Relaxed structures: BiI

In BiI, one Bi atom in 12 (3-fold site) was replaced by Si, As or Sn. All runs used one cell of 24 atoms, in which the atoms and the lattice relaxed.

Si substituting for Bi (3-fold site) in BiI (C2/m), 1 in 12, spin-polarized, relaxed in rev-vdW-DF2 (VASP):
24
Lattice="7.3113 6.5415 -0.2452 -7.3113 6.5415 0.2452 -3.1987 0 10.1827" pbc="T T T"
Bi 4.681 6.541 0.009
Bi -2.725 4.464 0.22
Bi -2.725 8.619 0.22
I -0.164 2.211 2.123
I -0.164 10.872 2.123
I -0.149 6.541 2.203
Bi 1.992 4.355 2.813
Bi -5.31 6.541 2.808
Bi 1.992 8.727 2.813
I 4.012 6.541 3.811
I -3.332 4.377 4.056
I -3.332 8.706 4.056
I 0.106 4.34 6.153
I 0.106 8.743 6.153
I -7.142 6.541 6.345
Bi 2.124 6.541 7.171
Bi -5.176 4.363 7.407
Bi -5.176 8.72 7.407
I -3.036 2.143 8.04
I -3.011 6.541 7.967
I -3.036 10.94 8.04
Bi -0.618 4.353 9.965
Bi -0.618 8.729 9.965
Si -7.681 6.541 10.327

As substituting for Bi (3-fold site) in BiI (C2/m), 1 in 12, relaxed in r2SCAN+D3(BJ) (VASP):
24
Lattice="7.441 6.4901 -0.1238 -7.441 6.4901 0.1238 -3.0869 0 10.1703" pbc="T T T"
Bi 4.751 6.49 0.026
Bi -2.721 4.426 0.163
Bi -2.721 8.554 0.163
I 0.038 2.154 2.204
I 0.038 10.826 2.204
I 0.028 6.49 2.277
Bi -5.224 6.49 2.781
Bi 2.158 4.318 2.879
Bi 2.158 8.662 2.879
I 4.195 6.49 3.817
I -3.242 4.34 3.923
I -3.242 8.64 3.923
I 0.141 4.317 6.248
I 0.141 8.663 6.248
I -7.288 6.49 6.353
Bi 2.189 6.49 7.188
Bi -5.267 4.348 7.304
Bi -5.267 8.633 7.304
I -3.097 6.49 7.886
I -3.15 2.171 7.979
I -3.15 10.81 7.979
Bi -0.422 4.296 10.035
Bi -0.422 8.685 10.035
As -7.668 6.49 10.244

As substituting for Bi (3-fold site) in BiI (C2/m), 1 in 12, relaxed in rev-vdW-DF2 (VASP):
24
Lattice="7.387 6.5145 -0.169 -7.387 6.5145 0.169 -3.127 0 10.1324" pbc="T T T"
Bi 4.732 6.515 0.03
Bi -2.696 4.443 0.213
Bi -2.696 8.586 0.213
I -0.05 2.169 2.178
I -0.05 10.86 2.178
I -0.052 6.515 2.251
Bi 2.095 4.336 2.844
Bi -5.245 6.515 2.798
Bi 2.095 8.693 2.844
I 4.135 6.515 3.812
I -3.254 4.363 3.964
I -3.254 8.667 3.964
I 0.114 4.332 6.168
I 0.114 8.697 6.168
I -7.255 6.515 6.325
Bi 2.162 6.515 7.137
Bi -5.232 4.359 7.303
Bi -5.232 8.67 7.303
I -3.052 6.515 7.887
I -3.099 2.172 7.966
I -3.099 10.857 7.966
Bi -0.497 4.316 9.945
Bi -0.497 8.714 9.945
As -7.71 6.515 10.191

Sn substituting for Bi (3-fold site) in BiI (C2/m), 1 in 12, relaxed in r2SCAN+D3(BJ) (VASP):
24
Lattice="7.3773 6.5884 -0.2533 -7.3773 6.5884 0.2533 -3.2363 0 10.2409" pbc="T T T"
Bi 4.722 6.588 -0.03
Bi -2.674 4.363 0.178
Bi -2.674 8.814 0.178
I -0.1 2.233 2.221
I -0.058 6.588 2.215
I -0.1 10.943 2.221
Bi 2.066 4.394 2.804
Bi 2.066 8.783 2.804
Bi -5.404 6.588 3.027
I 4.065 6.588 3.773
I -3.35 4.408 4.02
I -3.35 8.768 4.02
I 0.086 4.393 6.219
I 0.086 8.783 6.219
I -7.272 6.588 6.468
Bi 2.092 6.588 7.199
Bi -5.281 4.373 7.441
Bi -5.281 8.804 7.441
I -3.14 2.161 8.034
I -3.17 6.588 8.006
I -3.14 11.016 8.034
Bi -0.597 4.409 10.025
Bi -0.597 8.767 10.025
Sn -7.832 6.588 10.347

Sn substituting for Bi (3-fold site) in BiI (C2/m), 1 in 12, relaxed in rev-vdW-DF2 (VASP):
24
Lattice="7.3511 6.6065 -0.309 -7.3511 6.6065 0.309 -3.3045 0 10.1723" pbc="T T T"
Bi 4.714 6.606 -0.028
Bi -2.664 4.395 0.237
Bi -2.664 8.818 0.237
I -0.184 2.25 2.182
I -0.127 6.606 2.185
I -0.184 10.963 2.182
Bi 2.014 4.404 2.762
Bi 2.014 8.809 2.762
Bi -5.452 6.606 3.011
I 4.018 6.606 3.756
I -3.376 4.434 4.048
I -3.376 8.779 4.048
I 0.046 4.401 6.118
I 0.046 8.812 6.118
I -7.276 6.606 6.429
Bi 2.053 6.606 7.12
Bi -5.279 4.38 7.427
Bi -5.279 8.833 7.427
I -3.121 2.152 8.02
I -3.151 6.606 7.974
I -3.121 11.061 8.02
Bi -0.681 4.416 9.9
Bi -0.681 8.797 9.9
Sn -7.941 6.606 10.233
